Relaxed structures: CdSe

A uniaxial stress strained CdSe along [11-20]. Positive strain is tensile. The atoms and the rest of the lattice relaxed, so that the only stress is the imposed one.

CdSe (P63mc), relaxed in SOGGA (VASP):
{"group": "P6_3mc", "cell": {"a": 4.294, "c": 7.001}, "sites": [["Cd", "2b", "1/3", "2/3", 0.0004], ["Se", "2b", "1/3", "2/3", 0.3764]]}

CdSe (P63mc), relaxed in WC (SIESTA):
{"group": "P6_3mc", "cell": {"a": 4.333, "c": 7.064}, "sites": [["Cd", "2b", "1/3", "2/3", 0.0005], ["Se", "2b", "1/3", "2/3", 0.3763]]}

CdSe (P63mc), -0.75% uniaxial strain along [11-20], relaxed in SOGGA (VASP):
{"group": "Cmc2_1", "cell": {"a": 4.262, "b": 7.465, "c": 7.013}, "sites": [["Cd", "4a", 0, 0.3329, 0.4992], ["Se", "4a", 0, 0.3354, 0.124]]}

CdSe (P63mc), -0.75% uniaxial strain along [11-20], relaxed in optB86b-vdW (VASP):
{"group": "Cmc2_1", "cell": {"a": 4.314, "b": 7.556, "c": 7.121}, "sites": [["Cd", "4a", 0, 0.3329, 0.4987], ["Se", "4a", 0, 0.3354, 0.1245]]}

CdSe (P63mc), -0.75% uniaxial strain along [11-20], relaxed in WC (SIESTA):
{"group": "Cmc2_1", "cell": {"a": 4.301, "b": 7.534, "c": 7.077}, "sites": [["Cd", "4a", 0, 0.3328, 0.4991], ["Se", "4a", 0, 0.3354, 0.1241]]}

CdSe (P63mc), -1.5% uniaxial strain along [11-20], relaxed in SOGGA (VASP):
{"group": "Cmc2_1", "cell": {"a": 4.23, "b": 7.492, "c": 7.026}, "sites": [["Cd", "4a", 0, 0.3326, 0.4987], ["Se", "4a", 0, 0.3373, 0.1245]]}

CdSe (P63mc), -1.5% uniaxial strain along [11-20], relaxed in optB86b-vdW (VASP):
{"group": "Cmc2_1", "cell": {"a": 4.281, "b": 7.584, "c": 7.133}, "sites": [["Cd", "4a", 0, 0.3323, 0.4983], ["Se", "4a", 0, 0.3375, 0.1249]]}

CdSe (P63mc), -1.5% uniaxial strain along [11-20], relaxed in WC (SIESTA):
{"group": "Cmc2_1", "cell": {"a": 4.268, "b": 7.562, "c": 7.089}, "sites": [["Cd", "4a", 0, 0.3319, 0.4987], ["Se", "4a", 0, 0.3379, 0.1245]]}

CdSe (P63mc), -2.25% uniaxial strain along [11-20], relaxed in r2SCAN (VASP):
{"group": "Cmc2_1", "cell": {"a": 4.246, "b": 7.603, "c": 7.121}, "sites": [["Cd", "4a", 0, 0.3326, 0.4983], ["Se", "4a", 0, 0.3388, 0.1249]]}

CdSe (P63mc), -2.25% uniaxial strain along [11-20], relaxed in PBEsol (Quantum ESPRESSO):
{"group": "Cmc2_1", "cell": {"a": 4.207, "b": 7.533, "c": 7.056}, "sites": [["Cd", "4a", 0, 0.3326, 0.4983], ["Se", "4a", 0, 0.3388, 0.1249]]}

CdSe (P63mc), -2.25% uniaxial strain along [11-20], relaxed in SOGGA (VASP):
{"group": "Cmc2_1", "cell": {"a": 4.198, "b": 7.519, "c": 7.038}, "sites": [["Cd", "4a", 0, 0.3321, 0.4983], ["Se", "4a", 0, 0.3393, 0.1249]]}

CdSe (P63mc), -2.25% uniaxial strain along [11-20], relaxed in optB86b-vdW (VASP):
{"group": "Cmc2_1", "cell": {"a": 4.248, "b": 7.612, "c": 7.145}, "sites": [["Cd", "4a", 0, 0.332, 0.4979], ["Se", "4a", 0, 0.3395, 0.1253]]}

CdSe (P63mc), -2.25% uniaxial strain along [11-20], relaxed in WC (SIESTA):
{"group": "Cmc2_1", "cell": {"a": 4.236, "b": 7.59, "c": 7.101}, "sites": [["Cd", "4a", 0, 0.3318, 0.4983], ["Se", "4a", 0, 0.3396, 0.1249]]}

CdSe (P63mc), -2.25% uniaxial strain along [11-20], other dimensions held, relaxed in r2SCAN (VASP):
{"group": "Cmc2_1", "cell": {"a": 4.246, "b": 7.523, "c": 7.084}, "sites": [["Cd", "4a", 0, 0.3325, 0.4982], ["Se", "4a", 0, 0.3375, 0.125]]}

CdSe (P63mc), -2.25% uniaxial strain along [11-20], other dimensions held, relaxed in PBEsol (Quantum ESPRESSO):
{"group": "Cmc2_1", "cell": {"a": 4.207, "b": 7.454, "c": 7.02}, "sites": [["Cd", "4a", 0, 0.3326, 0.4982], ["Se", "4a", 0, 0.3374, 0.125]]}

CdSe (P63mc), -2.25% uniaxial strain along [11-20], other dimensions held, relaxed in SOGGA (VASP):
{"group": "Cmc2_1", "cell": {"a": 4.198, "b": 7.438, "c": 7.001}, "sites": [["Cd", "4a", 0, 0.3321, 0.4982], ["Se", "4a", 0, 0.3379, 0.125]]}

CdSe (P63mc), -2.25% uniaxial strain along [11-20], other dimensions held, relaxed in optB86b-vdW (VASP):
{"group": "Cmc2_1", "cell": {"a": 4.248, "b": 7.528, "c": 7.109}, "sites": [["Cd", "4a", 0, 0.3319, 0.4978], ["Se", "4a", 0, 0.338, 0.1254]]}

CdSe (P63mc), -2.25% uniaxial strain along [11-20], other dimensions held, relaxed in WC (SIESTA):
{"group": "Cmc2_1", "cell": {"a": 4.236, "b": 7.506, "c": 7.065}, "sites": [["Cd", "4a", 0, 0.3325, 0.4982], ["Se", "4a", 0, 0.3376, 0.125]]}
